Computed properties of Ca2Ni6SnC (R-3m)

This crystal was built from Ca2Ni6SiC (R-3m) by replacing Si by Sn.

r2SCAN: meta-GGA DFT (VASP), gave the structure
MACE-MPA-0: machine-learned potential, relaxed for itself

Computing times, on virtual CPUs of a shared Intel Xeon server
Method | k-points | One run
r2SCAN (VASP) | 8×8×8 | not given
r2SCAN (GPAW) | 8×8×8 | 10 min on 8 CPUs
MACE-MPA-0 | n/a | under 1 s on 1 CPU
One run is the wall time to compute the 10-atom cell from scratch, at fixed geometry with those k-points, plus any analysis of its bands, orbitals and charges, which differs between methods.

The properties listed below are for a state with no moment on Ni. The formation energy's elemental references include diamond-cubic C. The density of states is a broadened average over interpolated bands, and can be 20% or more from the value at the Fermi level itself.

The crystal is trigonal, R-3m (No. 166, hexagonal axes), with a = 5.345 Å, c = 18.190 Å. Its sites are C 3b (0, 0, 1/2); Sn 3a (0, 0, 0); Ca 6c (0, 0, 0.2759); Ni 18h (0.1572, 0.3144, 0.1149).

Property | r2SCAN | MACE-MPA-0
Formation energy (eV/atom) | −0.215 | −0.224
Volume per atom (Å³) | 15.00 | 15.30
Bulk modulus (GPa) | n/a | 94
Density of states at E_F (states/eV per atom) | 0.50 | n/a

It has no band gap in r2SCAN, and the states at the Fermi level are mainly Ni d.

At 0 K, MACE-MPA-0 finds no imaginary vibration in a supercell of 80 atoms.